Relaxed structures: BaRuV2O8

In BaRuV2O8, one V atom in 6 was replaced by Mo, Sn or Ta. All runs used one cell of 36 atoms, in which the atoms and the lattice relaxed.

Mo substituting for V in BaRuV2O8 (P-3m1), 1 in 6, spin-polarized, relaxed in r2SCAN:
{"group": "R3", "cell": {"a": 9.608, "c": 21.434}, "sites": [["Ba", "9b", 0.0285, 0.3384, 0.001], ["Mo", "3a", 0, 0, 0.5842], ["O", "3a", 0, 0, 0.3223], ["O", "3a", 0, 0, 0.6646], ["O", "3a", 0, 0, 0.989], ["O", "9b", 0.0003, 0.4934, 0.1114], ["O", "9b", 0.0008, 0.1768, 0.5587], ["O", "9b", 0.0082, 0.1752, 0.8875], ["O", "9b", 0.0137, 0.6707, 0.0095], ["O", "9b", 0.16, 0.3338, 0.7734], ["O", "9b", 0.1653, 0.3336, 0.1134], ["O", "9b", 0.1663, 0.492, 0.8875], ["Ru", "9b", 0.0047, 0.3335, 0.8321], ["V", "3a", 0, 0, 0.2449], ["V", "3a", 0, 0, 0.9117], ["V", "9b", 0.0024, 0.6681, 0.4199]]}

Mo substituting for V in BaRuV2O8 (P-3m1), 1 in 6, spin-polarized, relaxed in PBEsol:
{"group": "R3", "cell": {"a": 9.589, "c": 21.142}, "sites": [["Ba", "9b", 0.0333, 0.34, 0.001], ["Mo", "3a", 0, 0, 0.5845], ["O", "3a", 0, 0, 0.3242], ["O", "3a", 0, 0, 0.6661], ["O", "3a", 0, 0, 0.9908], ["O", "9b", 0.0003, 0.4937, 0.1112], ["O", "9b", 0.0009, 0.1775, 0.5583], ["O", "9b", 0.0074, 0.1749, 0.8874], ["O", "9b", 0.0165, 0.6737, 0.0079], ["O", "9b", 0.1585, 0.3341, 0.7732], ["O", "9b", 0.1659, 0.3334, 0.1141], ["O", "9b", 0.1662, 0.492, 0.8875], ["Ru", "9b", 0.0042, 0.3334, 0.8322], ["V", "3a", 0, 0, 0.2455], ["V", "3a", 0, 0, 0.9123], ["V", "9b", 0.0023, 0.6677, 0.4194]]}

Mo substituting for V in BaRuV2O8 (P-3m1), 1 in 6, spin-polarized, relaxed in HSE06:
{"group": "R3", "cell": {"a": 9.579, "c": 21.569}, "sites": [["Ba", "9b", 0.0303, 0.3367, 0.6678], ["Mo", "3a", 0, 0, 0.25], ["O", "3a", 0, 0, 0.3291], ["O", "3a", 0, 0, 0.6532], ["O", "3a", 0, 0, 0.9865], ["O", "9b", 0.001, 0.1763, 0.2253], ["O", "9b", 0.0023, 0.4936, 0.7778], ["O", "9b", 0.0083, 0.1749, 0.5539], ["O", "9b", 0.0133, 0.6717, 0.6785], ["O", "9b", 0.1623, 0.3339, 0.4411], ["O", "9b", 0.1655, 0.3352, 0.7797], ["O", "9b", 0.1662, 0.492, 0.5541], ["Ru", "9b", 0.0044, 0.3334, 0.4988], ["V", "3a", 0, 0, 0.5772], ["V", "3a", 0, 0, 0.9104], ["V", "9b", 0.0024, 0.6687, 0.0875]]}

Sn substituting for V in BaRuV2O8 (P-3m1), 1 in 6, spin-polarized, relaxed in r2SCAN:
{"group": "R3", "cell": {"a": 9.139, "c": 22.283}, "sites": [["Ba", "9b", 0.0049, 0.325, 0.3342], ["O", "3a", 0, 0, 0.3236], ["O", "3a", 0, 0, 0.647], ["O", "3a", 0, 0, 0.9846], ["O", "9b", 0.017, 0.6769, 0.6846], ["O", "9b", 0.0545, 0.2027, 0.8883], ["O", "9b", 0.0835, 0.2069, 0.5493], ["O", "9b", 0.087, 0.2404, 0.2204], ["O", "9b", 0.189, 0.3983, 0.1101], ["O", "9b", 0.1949, 0.3979, 0.4438], ["O", "9b", 0.1961, 0.4028, 0.7855], ["Ru", "9b", 0.0037, 0.3423, 0.1666], ["Sn", "3a", 0, 0, 0.2375], ["V", "3a", 0, 0, 0.5726], ["V", "3a", 0, 0, 0.9109], ["V", "9b", 0.0058, 0.6671, 0.7584]]}

Sn substituting for V in BaRuV2O8 (P-3m1), 1 in 6, spin-polarized, relaxed in PBEsol:
{"group": "R3", "cell": {"a": 9.283, "c": 21.712}, "sites": [["Ba", "9b", 0.0013, 0.3403, 0.3341], ["O", "3a", 0, 0, 0.3215], ["O", "3a", 0, 0, 0.6629], ["O", "3a", 0, 0, 0.9842], ["O", "9b", 0.0191, 0.6789, 0.0137], ["O", "9b", 0.04, 0.1948, 0.222], ["O", "9b", 0.0705, 0.2007, 0.8831], ["O", "9b", 0.0774, 0.2358, 0.5556], ["O", "9b", 0.1804, 0.3832, 0.4424], ["O", "9b", 0.1881, 0.3846, 0.7757], ["O", "9b", 0.1897, 0.3875, 0.1185], ["Ru", "9b", 0.0029, 0.3412, 0.4997], ["Sn", "3a", 0, 0, 0.5747], ["V", "3a", 0, 0, 0.2458], ["V", "3a", 0, 0, 0.9078], ["V", "9b", 0, 0.6717, 0.4227]]}

Sn substituting for V in BaRuV2O8 (P-3m1), 1 in 6, spin-polarized, relaxed in HSE06:
{"group": "R3", "cell": {"a": 9.321, "c": 22.205}, "sites": [["Ba", "9b", 0.0014, 0.3153, 0.6681], ["O", "3a", 0, 0, 0.3165], ["O", "3a", 0, 0, 0.6579], ["O", "3a", 0, 0, 0.9801], ["O", "9b", 0.0159, 0.6717, 0.0182], ["O", "9b", 0.037, 0.1921, 0.2207], ["O", "9b", 0.0639, 0.1973, 0.882], ["O", "9b", 0.0677, 0.2302, 0.5549], ["O", "9b", 0.1814, 0.3812, 0.445], ["O", "9b", 0.186, 0.3793, 0.776], ["O", "9b", 0.1879, 0.3842, 0.1182], ["Ru", "9b", 0.0033, 0.3424, 0.4999], ["Sn", "3a", 0, 0, 0.5718], ["V", "3a", 0, 0, 0.2435], ["V", "3a", 0, 0, 0.9066], ["V", "9b", 0.0058, 0.6673, 0.0914]]}

Ta substituting for V in BaRuV2O8 (P-3m1), 1 in 6, spin-polarized, relaxed in r2SCAN:
{"group": "R3", "cell": {"a": 9.63, "c": 21.408}, "sites": [["Ba", "9b", 0.0225, 0.3393, 0.6668], ["O", "3a", 0, 0, 0.3313], ["O", "3a", 0, 0, 0.6561], ["O", "3a", 0, 0, 0.9893], ["O", "9b", 0, 0.4948, 0.7784], ["O", "9b", 0.0026, 0.4997, 0.4468], ["O", "9b", 0.0108, 0.1752, 0.5542], ["O", "9b", 0.014, 0.6713, 0.6767], ["O", "9b", 0.1474, 0.4798, 0.8914], ["O", "9b", 0.1582, 0.3334, 0.4405], ["O", "9b", 0.1708, 0.4902, 0.5541], ["Ru", "9b", 0.007, 0.3334, 0.4989], ["Ta", "3a", 0, 0, 0.2483], ["V", "3a", 0, 0, 0.5789], ["V", "3a", 0, 0, 0.9118], ["V", "9b", 0.0011, 0.6652, 0.7535]]}

Ta substituting for V in BaRuV2O8 (P-3m1), 1 in 6, spin-polarized, relaxed in PBEsol:
{"group": "R3", "cell": {"a": 9.606, "c": 21.129}, "sites": [["Ba", "9b", 0.026, 0.3435, 0.667], ["O", "3a", 0, 0, 0.3346], ["O", "3a", 0, 0, 0.6574], ["O", "3a", 0, 0, 0.9904], ["O", "9b", 0.0002, 0.4976, 0.4476], ["O", "9b", 0.0003, 0.4941, 0.7788], ["O", "9b", 0.0006, 0.187, 0.2261], ["O", "9b", 0.0125, 0.1762, 0.5534], ["O", "9b", 0.0203, 0.6728, 0.675], ["O", "9b", 0.16, 0.3347, 0.4392], ["O", "9b", 0.17, 0.4908, 0.5532], ["Ru", "9b", 0.0002, 0.3397, 0.1655], ["Ta", "3a", 0, 0, 0.2503], ["V", "3a", 0, 0, 0.5791], ["V", "3a", 0, 0, 0.9118], ["V", "9b", 0.0013, 0.6693, 0.0862]]}

Ta substituting for V in BaRuV2O8 (P-3m1), 1 in 6, spin-polarized, relaxed in HSE06:
{"group": "R3", "cell": {"a": 9.615, "c": 21.5}, "sites": [["Ba", "9b", 0.0257, 0.3379, 0.6667], ["O", "3a", 0, 0, 0.3284], ["O", "3a", 0, 0, 0.6544], ["O", "3a", 0, 0, 0.9877], ["O", "9b", 0.0005, 0.1871, 0.2232], ["O", "9b", 0.0006, 0.4995, 0.4464], ["O", "9b", 0.0115, 0.6723, 0.6788], ["O", "9b", 0.0126, 0.1757, 0.5547], ["O", "9b", 0.1584, 0.3345, 0.4419], ["O", "9b", 0.1623, 0.3337, 0.1111], ["O", "9b", 0.1707, 0.4907, 0.5549], ["Ru", "9b", 0.0074, 0.3334, 0.499], ["Ta", "3a", 0, 0, 0.2464], ["V", "3a", 0, 0, 0.5781], ["V", "3a", 0, 0, 0.9113], ["V", "9b", 0.0008, 0.665, 0.7545]]}
